Computed properties of MoTiS4 (P-4m2)

This crystal was derived from HfTiS4 (P-4m2; itself made from HfO2 by substitution) by replacing Hf by Mo.

How was it computed?
We optimised the atoms and lattice with plane-wave PBEsol in VASP, keeping the symmetry. We then ran r2SCAN (VASP) on the result. For comparison we relaxed it with the machine-learned potential PET-OMat-S.

Computing times, on virtual CPUs of a shared Intel Xeon server
Method | k-points | One run
PBEsol (VASP) | 9×9×7 | 3.9 min on 1 CPU
r2SCAN (VASP) | 9×9×7 | 4.3 min on 2 CPUs
PET-OMat-S | n/a | under 1 s on 1 CPU
One run is the wall time to compute the 6-atom cell from scratch, at fixed geometry with those k-points, plus any analysis of its bands, orbitals and charges, which differs between methods.

A machine-learned potential finds that this structure, once disturbed, distorts and gains at least 182 meV per atom. The formation energy's elemental references include the S8 molecule. The density of states is a broadened average over interpolated bands, and can be 20% or more from the value at the Fermi level itself. Bulk MoTiS4 was computed with parallel spins. At its relaxed geometry under PBEsol, the lower of two antiparallel starts ends within 15 meV per magnetic atom, so the true order is left open.

Where are the atoms?
data_MoTiS4
_symmetry_space_group_name_H-M 'P-4m2'
_symmetry_Int_Tables_number 115
_cell_length_a 4.148
_cell_length_b 4.148
_cell_length_c 5.965
_cell_angle_alpha 90
_cell_angle_beta 90
_cell_angle_gamma 90
loop_
_atom_site_label
_atom_site_fract_x
_atom_site_fract_y
_atom_site_fract_z
S1 0.5 0 0.2847
S2 0 0.5 0.2099
Ti1 0.5 0.5 0.5
Mo1 0 0 0

What does the calculation predict?
Method | Formation energy (eV/atom) | Spin moment per atom (μB) | Volume per atom (Å³) | Density of states at E_F (states/eV per atom)
PBEsol | −0.638 | 0.30 | 17.11 | 0.58
PET-OMat-S | −0.555 | n/a | 18.02 | n/a
r2SCAN | n/a | 0.33 | n/a | 0.18

It has no band gap in PBEsol, and the states at the Fermi level are mainly Mo d and Ti d.

What is known of its stability?
At 0 K, PET-OMat-S finds it unstable, with imaginary vibration at the zone centre (down to 93i cm⁻¹).